K2TeBr3Cl3 (Cm)

K2TeBr3Cl3 was built from Rb2TeBr6 (I4/m) by replacing 50% of the Br by Cl in an ordered pattern, then replacing Rb by K.

Structure relaxed by r2SCAN in our DFT code. Relaxed separately: the hybrid HSE06 (our DFT code) and PBEsol (our DFT code).

Computing times, on virtual CPUs of a shared AMD EPYC server
Method | k-points | One run
r2SCAN (our DFT code) | 5×5×5 | 1.7 min on 1 CPU
PBEsol (our DFT code) | 5×5×5 | 88 s on 1 CPU
r2SCAN+rVV10 (our DFT code) | 5×5×5 | 60 s on 1 CPU
HSE06 (our DFT code) | 3×3×3 | 95 s on 1 CPU
HSE12 (our DFT code) | 3×3×3 | 98 s on 1 CPU
One run is the wall time to compute the 9-atom cell from scratch, at fixed geometry with those k-points, plus any analysis of its bands, orbitals and charges, which differs between methods. Semilocal runs correct the energies, forces and stresses of HSE06 (our DFT code) and HSE12 (our DFT code) for a coarse k-mesh, and a single run's time leaves them out.

Spin-orbit coupling is left out of the properties listed below, though the crystal holds Te. The formation energy's elemental references include the Br2 molecule. The HSE06 k-mesh is coarse, which can put its gap about 0.05 eV off.

data_K2TeBr3Cl3
_symmetry_space_group_name_H-M 'Cm'
_symmetry_Int_Tables_number 8
_cell_length_a 10.352
_cell_length_b 10.69
_cell_length_c 7.368
_cell_angle_alpha 90
_cell_angle_beta 134.62
_cell_angle_gamma 90
loop_
_atom_site_label
_atom_site_fract_x
_atom_site_fract_y
_atom_site_fract_z
Cl1 0.4942 0.2609 0.9852
Br1 0.301 0 0.4985
Br2 0.6895 0 0.4832
Cl2 0.1899 0 0.8911
Br3 0.7954 0 0.099
K1 0.0196 0.2433 0.5334
Te1 0.9966 0 0.991

Property | r2SCAN | HSE06 | PBEsol
Band gap (eV) | 2.56 | 3.17 | 2.27
Formation energy (eV/atom) | −1.356 | −1.215 | −1.241
Volume per atom (Å³) | 32.24 | 33.79 | 31.20
Harmonic-mean hole mass (m_e) | n/a | 2.17 | 1.47
Mean electronic permittivity | 3.46 | n/a | 3.81
Highest TO phonon at Γ (cm⁻¹) | 259 | 265 | 257

In r2SCAN the gap is indirect; the conduction edge is mainly Te p and Br p. Local-orbital PBEsol+D3(BJ) in the program SIESTA disagrees on the volume per atom, giving 27.81 Å³.

At 0 K, r2SCAN finds it unstable, with imaginary vibration at the zone centre (down to 26i cm⁻¹).